Relaxed structures: Ba2Sr7

One point defect at a time was put into Ba2Sr7: Sr vacancy (next to 6 Ba and 6 Sr); Ba-on-Sr antisite (next to 2 Ba and 10 Sr); Ba vacancy. The perfect cell has 27 atoms. Its lattice was held, and the atoms relaxed.

Ba2Sr7 (P-31m), relaxed in r2SCAN (our DFT code):
{"group": "P-31m", "cell": {"a": 7.566, "c": 10.627}, "sites": [["Ba", "2c", "1/3", "2/3", 0], ["Sr", "1a", 0, 0, 0], ["Sr", "6k", 0, 0.3307, 0.3374]]}

Ba2Sr7 (P-31m), relaxed in PBEsol (our DFT code):
{"group": "P-31m", "cell": {"a": 7.33, "c": 10.328}, "sites": [["Ba", "2c", "1/3", "2/3", 0], ["Sr", "1a", 0, 0, 0], ["Sr", "6k", 0, 0.3318, 0.3367]]}

Ba2Sr7 (P-31m), relaxed in SG4 (VASP):
{"group": "P-31m", "cell": {"a": 7.399, "c": 10.414}, "sites": [["Ba", "2c", "1/3", "2/3", 0], ["Sr", "1a", 0, 0, 0], ["Sr", "6k", 0, 0.3316, 0.3368]]}

Ba2Sr7 (P-31m), relaxed in r2SCAN+D4 (our DFT code):
{"group": "P-31m", "cell": {"a": 7.528, "c": 10.637}, "sites": [["Ba", "2c", "1/3", "2/3", 0], ["Sr", "1a", 0, 0, 0], ["Sr", "6k", 0, 0.3311, 0.3374]]}

A neutral Sr vacancy (next to 6 Ba and 6 Sr) in Ba2Sr7 (P-31m), 27-atom cell, spin-polarized, relaxed in r2SCAN (our DFT code):
{"group": "R-3m", "cell": {"a": 13.104, "c": 31.881}, "sites": [["Ba", "18f", 0, 0.3339, 0], ["Sr", "6c", 0, 0, 0.332], ["Sr", "18h", 0.1095, 0.2191, 0.8891], ["Sr", "18h", 0.1099, 0.2198, 0.2213], ["Sr", "18h", 0.1108, 0.2216, 0.5555]]}

A neutral Sr vacancy (next to 6 Ba and 6 Sr) in Ba2Sr7 (P-31m), 27-atom cell, spin-polarized, relaxed in PBEsol (our DFT code) (doubtful):
{"group": "R-3m", "cell": {"a": 12.696, "c": 30.983}, "sites": [["Ba", "18f", 0, 0.3297, 0], ["Sr", "6c", 0, 0, 0.3337], ["Sr", "18h", 0.1098, 0.2197, 0.8878], ["Sr", "18h", 0.1102, 0.2203, 0.5546], ["Sr", "18h", 0.1108, 0.2217, 0.2215]]}

A neutral Ba-on-Sr antisite (next to 2 Ba and 10 Sr) in Ba2Sr7 (P-31m), 27-atom cell, relaxed in r2SCAN (our DFT code):
27
Lattice="3.7829 -6.5522 -10.627 -7.5658 0 -10.627 3.7829 6.5522 -10.627" pbc="T T T"
Sr -1.266 -2.18 -28.29
Ba 2.529 0 -28.309
Sr -1.266 2.18 -28.29
Sr 1.248 -2.177 -24.822
Sr -2.502 0 -24.841
Sr 1.248 2.177 -24.822
Ba 0.001 -4.354 -21.282
Sr -0.004 0 -21.261
Ba 0.001 4.354 -21.282
Ba 3.777 -2.184 -21.247
Ba 3.777 2.184 -21.247
Sr -1.249 -2.142 -17.67
Sr 2.505 0 -17.657
Sr -1.249 2.142 -17.67
Sr 1.245 -2.168 -14.211
Sr -2.507 0 -14.221
Sr 1.245 2.168 -14.211
Ba 3.772 -2.178 -10.627
Sr -0.008 0 -10.626
Ba 3.772 2.178 -10.627
Sr -1.221 -2.185 -7.036
Sr 2.503 0 -7.043
Sr -1.221 2.185 -7.036
Sr 1.251 -2.172 -3.585
Sr -2.485 0 -3.556
Sr 1.251 2.172 -3.585
Sr -0.018 0 -0.023

A neutral Ba-on-Sr antisite (next to 2 Ba and 10 Sr) in Ba2Sr7 (P-31m), 27-atom cell, relaxed in PBEsol (our DFT code):
27
Lattice="3.6651 -6.3481 -10.3276 -7.3302 0 -10.3276 3.6651 6.3481 -10.3276" pbc="T T T"
Sr -1.228 -2.112 -27.508
Ba 2.457 0 -27.505
Sr -1.228 2.112 -27.508
Ba 0.003 -4.222 -20.664
Ba 3.665 -2.104 -20.654
Sr -0.011 0 -20.669
Ba 3.665 2.104 -20.654
Ba 0.003 4.222 -20.664
Sr -1.221 -2.088 -17.184
Sr 2.427 0 -17.173
Sr -1.221 2.088 -17.184
Sr -2.445 -4.237 -13.787
Sr 1.215 -2.105 -13.801
Sr -2.444 0 -13.803
Sr 4.884 0 -13.81
Sr 1.215 2.105 -13.801
Sr -2.445 4.237 -13.787
Ba 3.646 -2.106 -10.336
Sr -0.002 0 -10.333
Ba 3.646 2.106 -10.336
Sr 2.429 0 -6.86
Sr -1.189 -2.12 -6.848
Sr -1.189 2.12 -6.848
Sr 1.221 -2.113 -3.473
Sr 1.221 2.113 -3.473
Sr -2.412 0 -3.446
Sr 0.001 0 -0.017

A neutral Ba-on-Sr antisite (next to 2 Ba and 10 Sr) in Ba2Sr7 (P-31m), 27-atom cell, relaxed in SG4 (VASP):
27
Lattice="3.6993 -6.4074 -10.4142 -7.3986 0 -10.4142 3.6993 6.4074 -10.4142" pbc="T T T"
Sr -1.241 -2.133 -27.735
Ba 2.478 0 -27.736
Sr -1.241 2.133 -27.735
Ba 0.003 -4.259 -20.842
Ba 3.7 -2.127 -20.826
Sr -0.009 0 -20.837
Ba 3.7 2.127 -20.826
Ba 0.003 4.259 -20.842
Sr 2.497 -4.267 -17.319
Sr -1.232 -2.106 -17.324
Sr 2.45 0 -17.315
Sr -1.232 2.106 -17.324
Sr 2.497 4.267 -17.319
Sr -2.471 -4.275 -13.905
Sr 1.225 -2.123 -13.918
Sr -2.464 0 -13.922
Sr 4.935 0 -13.925
Sr 1.225 2.123 -13.918
Sr -2.471 4.275 -13.905
Ba 3.684 -2.127 -10.421
Sr -0.003 0 -10.418
Ba 3.684 2.127 -10.421
Sr 2.453 0 -6.915
Sr 1.231 -2.13 -3.505
Sr -2.435 0 -3.478
Sr 1.231 2.13 -3.505
Sr -0.001 0 -0.017

A neutral Ba-on-Sr antisite (next to 2 Ba and 10 Sr) in Ba2Sr7 (P-31m), 27-atom cell, relaxed in r2SCAN+D4 (our DFT code):
27
Lattice="3.7642 -6.5198 -10.6366 -7.5284 0 -10.6366 3.7642 6.5198 -10.6366" pbc="T T T"
Sr -1.262 -2.169 -28.318
Ba 2.517 0 -28.334
Sr -1.262 2.169 -28.318
Sr -2.491 0 -24.862
Sr 1.244 -2.166 -24.844
Sr 1.244 2.166 -24.844
Ba 0.001 -4.331 -21.299
Ba 3.76 -2.171 -21.267
Sr -0.005 0 -21.278
Ba 3.76 2.171 -21.267
Ba 0.001 4.331 -21.299
Sr -1.246 -2.132 -17.686
Sr 2.492 0 -17.673
Sr -1.246 2.132 -17.686
Sr 1.241 -2.157 -14.222
Sr -2.495 0 -14.231
Sr 1.241 2.157 -14.222
Ba 3.753 -2.167 -10.637
Sr -0.009 0 -10.635
Ba 3.753 2.167 -10.637
Sr 2.493 0 -7.052
Sr -1.217 -2.176 -7.044
Sr -1.217 2.176 -7.044
Sr 1.247 -2.163 -3.59
Sr -2.473 0 -3.56
Sr 1.247 2.163 -3.59
Sr -0.014 0 -0.024

A neutral Ba vacancy in Ba2Sr7 (P-31m), 27-atom cell, spin-polarized, relaxed in r2SCAN (our DFT code):
{"group": "R32", "cell": {"a": 13.104, "c": 31.881}, "sites": [["Ba", "6c", 0, 0, 0.1681], ["Ba", "9e", 0, 0.3193, 0.5], ["Sr", "9e", 0, 0.6569, 0.5], ["Sr", "18f", 0.1052, 0.8852, 0.3892], ["Sr", "18f", 0.1086, 0.2226, 0.7208], ["Sr", "18f", 0.1101, 0.8891, 0.0549]]}

A neutral Ba vacancy in Ba2Sr7 (P-31m), 27-atom cell, spin-polarized, relaxed in PBEsol (our DFT code) (doubtful):
{"group": "R32", "cell": {"a": 12.696, "c": 30.983}, "sites": [["Ba", "6c", 0, 0, 0.1656], ["Ba", "9e", 0, 0.3241, 0.5], ["Sr", "9e", 0, 0.6639, 0.5], ["Sr", "18f", 0.1074, 0.8869, 0.3881], ["Sr", "18f", 0.1104, 0.5542, 0.3881], ["Sr", "18f", 0.1109, 0.8888, 0.0541]]}

A neutral Ba vacancy in Ba2Sr7 (P-31m), 27-atom cell, spin-polarized, relaxed in r2SCAN+D4 (our DFT code):
{"group": "R32", "cell": {"a": 13.04, "c": 31.91}, "sites": [["Ba", "6c", 0, 0, 0.1682], ["Ba", "9e", 0, 0.3159, 0.5], ["Sr", "9e", 0, 0.655, 0.5], ["Sr", "18f", 0.1044, 0.8843, 0.3891], ["Sr", "18f", 0.1079, 0.2226, 0.721], ["Sr", "18f", 0.1103, 0.8893, 0.055]]}
